Relaxed structures: BN

A uniaxial stress strained BN along [0001]. Positive strain is tensile. The atoms and the rest of the lattice relaxed, so that the only stress is the imposed one.

BN (P-6m2), relaxed in SCAN+rVV10 (VASP):
{"group": "P-6m2", "cell": {"a": 2.498, "c": 6.48}, "sites": [["B", "1a", 0, 0, 0], ["B", "1d", "1/3", "2/3", 0.5], ["N", "1b", 0, 0, 0.5], ["N", "1e", "2/3", "1/3", 0]]}

BN (P-6m2), relaxed in vdW-DF-cx (SIESTA):
{"group": "P-6m2", "cell": {"a": 2.529, "c": 6.199}, "sites": [["B", "1a", 0, 0, 0], ["B", "1d", "1/3", "2/3", 0.5], ["N", "1b", 0, 0, 0.5], ["N", "1e", "2/3", "1/3", 0]]}

BN (P-6m2), +0.5% uniaxial strain along [0001], relaxed in r2SCAN+rVV10 (our DFT code) (doubtful):
{"group": "P-6m2", "cell": {"a": 2.5, "c": 6.539}, "sites": [["B", "1a", 0, 0, 0], ["B", "1d", "1/3", "2/3", 0.5], ["N", "1b", 0, 0, 0.5], ["N", "1e", "2/3", "1/3", 0]]}

BN (P-6m2), +0.5% uniaxial strain along [0001], relaxed in rVV10 (our DFT code):
{"group": "P-6m2", "cell": {"a": 2.516, "c": 6.661}, "sites": [["B", "1a", 0, 0, 0], ["B", "1d", "1/3", "2/3", 0.5], ["N", "1b", 0, 0, 0.5], ["N", "1e", "2/3", "1/3", 0]]}

BN (P-6m2), +0.5% uniaxial strain along [0001], relaxed in LDA (VASP):
{"group": "P-6m2", "cell": {"a": 2.492, "c": 6.453}, "sites": [["B", "1a", 0, 0, 0], ["B", "1d", "1/3", "2/3", 0.5], ["N", "1b", 0, 0, 0.5], ["N", "1e", "2/3", "1/3", 0]]}

BN (P-6m2), +0.5% uniaxial strain along [0001], relaxed in SCAN+rVV10 (VASP):
{"group": "P-6m2", "cell": {"a": 2.498, "c": 6.513}, "sites": [["B", "1a", 0, 0, 0], ["B", "1d", "1/3", "2/3", 0.5], ["N", "1b", 0, 0, 0.5], ["N", "1e", "2/3", "1/3", 0]]}

BN (P-6m2), +0.5% uniaxial strain along [0001], relaxed in vdW-DF-cx (SIESTA):
{"group": "P-6m2", "cell": {"a": 2.529, "c": 6.23}, "sites": [["B", "1a", 0, 0, 0], ["B", "1d", "1/3", "2/3", 0.5], ["N", "1b", 0, 0, 0.5], ["N", "1e", "2/3", "1/3", 0]]}

BN (P-6m2), +1% uniaxial strain along [0001], relaxed in r2SCAN+rVV10 (our DFT code) (doubtful):
{"group": "P-6m2", "cell": {"a": 2.5, "c": 6.572}, "sites": [["B", "1a", 0, 0, 0], ["B", "1d", "1/3", "2/3", 0.5], ["N", "1b", 0, 0, 0.5], ["N", "1e", "2/3", "1/3", 0]]}

BN (P-6m2), +1% uniaxial strain along [0001], relaxed in rVV10 (our DFT code):
{"group": "P-6m2", "cell": {"a": 2.516, "c": 6.695}, "sites": [["B", "1a", 0, 0, 0], ["B", "1d", "1/3", "2/3", 0.5], ["N", "1b", 0, 0, 0.5], ["N", "1e", "2/3", "1/3", 0]]}

BN (P-6m2), +1% uniaxial strain along [0001], relaxed in LDA (VASP):
{"group": "P-6m2", "cell": {"a": 2.492, "c": 6.485}, "sites": [["B", "1a", 0, 0, 0], ["B", "1d", "1/3", "2/3", 0.5], ["N", "1b", 0, 0, 0.5], ["N", "1e", "2/3", "1/3", 0]]}

BN (P-6m2), +1% uniaxial strain along [0001], relaxed in SCAN+rVV10 (VASP):
{"group": "P-6m2", "cell": {"a": 2.498, "c": 6.545}, "sites": [["B", "1a", 0, 0, 0], ["B", "1d", "1/3", "2/3", 0.5], ["N", "1b", 0, 0, 0.5], ["N", "1e", "2/3", "1/3", 0]]}

BN (P-6m2), +1% uniaxial strain along [0001], relaxed in vdW-DF-cx (SIESTA):
{"group": "P-6m2", "cell": {"a": 2.529, "c": 6.261}, "sites": [["B", "1a", 0, 0, 0], ["B", "1d", "1/3", "2/3", 0.5], ["N", "1b", 0, 0, 0.5], ["N", "1e", "2/3", "1/3", 0]]}

BN (P-6m2), +1.5% uniaxial strain along [0001], relaxed in r2SCAN+rVV10 (our DFT code) (doubtful):
{"group": "P-6m2", "cell": {"a": 2.5, "c": 6.604}, "sites": [["B", "1a", 0, 0, 0], ["B", "1d", "1/3", "2/3", 0.5], ["N", "1b", 0, 0, 0.5], ["N", "1e", "2/3", "1/3", 0]]}

BN (P-6m2), +1.5% uniaxial strain along [0001], relaxed in rVV10 (our DFT code):
{"group": "P-6m2", "cell": {"a": 2.516, "c": 6.728}, "sites": [["B", "1a", 0, 0, 0], ["B", "1d", "1/3", "2/3", 0.5], ["N", "1b", 0, 0, 0.5], ["N", "1e", "2/3", "1/3", 0]]}

BN (P-6m2), +1.5% uniaxial strain along [0001], relaxed in LDA (VASP):
{"group": "P-6m2", "cell": {"a": 2.492, "c": 6.517}, "sites": [["B", "1a", 0, 0, 0], ["B", "1d", "1/3", "2/3", 0.5], ["N", "1b", 0, 0, 0.5], ["N", "1e", "2/3", "1/3", 0]]}

BN (P-6m2), +1.5% uniaxial strain along [0001], relaxed in SCAN+rVV10 (VASP):
{"group": "P-6m2", "cell": {"a": 2.498, "c": 6.577}, "sites": [["B", "1a", 0, 0, 0], ["B", "1d", "1/3", "2/3", 0.5], ["N", "1b", 0, 0, 0.5], ["N", "1e", "2/3", "1/3", 0]]}

BN (P-6m2), +1.5% uniaxial strain along [0001], relaxed in vdW-DF-cx (SIESTA):
{"group": "P-6m2", "cell": {"a": 2.529, "c": 6.292}, "sites": [["B", "1a", 0, 0, 0], ["B", "1d", "1/3", "2/3", 0.5], ["N", "1b", 0, 0, 0.5], ["N", "1e", "2/3", "1/3", 0]]}

BN (P-6m2), +1.5% uniaxial strain along [0001], other dimensions held, relaxed in r2SCAN+rVV10 (our DFT code) (doubtful):
{"group": "P-6m2", "cell": {"a": 2.5, "c": 6.604}, "sites": [["B", "1a", 0, 0, 0], ["B", "1d", "1/3", "2/3", 0.5], ["N", "1b", 0, 0, 0.5], ["N", "1e", "2/3", "1/3", 0]]}

BN (P-6m2), +1.5% uniaxial strain along [0001], other dimensions held, relaxed in rVV10 (our DFT code):
{"group": "P-6m2", "cell": {"a": 2.516, "c": 6.728}, "sites": [["B", "1a", 0, 0, 0], ["B", "1d", "1/3", "2/3", 0.5], ["N", "1b", 0, 0, 0.5], ["N", "1e", "2/3", "1/3", 0]]}

BN (P-6m2), +1.5% uniaxial strain along [0001], other dimensions held, relaxed in LDA (VASP):
{"group": "P-6m2", "cell": {"a": 2.492, "c": 6.517}, "sites": [["B", "1a", 0, 0, 0], ["B", "1d", "1/3", "2/3", 0.5], ["N", "1b", 0, 0, 0.5], ["N", "1e", "2/3", "1/3", 0]]}

BN (P-6m2), +1.5% uniaxial strain along [0001], other dimensions held, relaxed in SCAN+rVV10 (VASP):
{"group": "P-6m2", "cell": {"a": 2.498, "c": 6.577}, "sites": [["B", "1a", 0, 0, 0], ["B", "1d", "1/3", "2/3", 0.5], ["N", "1b", 0, 0, 0.5], ["N", "1e", "2/3", "1/3", 0]]}

BN (P-6m2), +1.5% uniaxial strain along [0001], other dimensions held, relaxed in vdW-DF-cx (SIESTA):
{"group": "P-6m2", "cell": {"a": 2.529, "c": 6.292}, "sites": [["B", "1a", 0, 0, 0], ["B", "1d", "1/3", "2/3", 0.5], ["N", "1b", 0, 0, 0.5], ["N", "1e", "2/3", "1/3", 0]]}
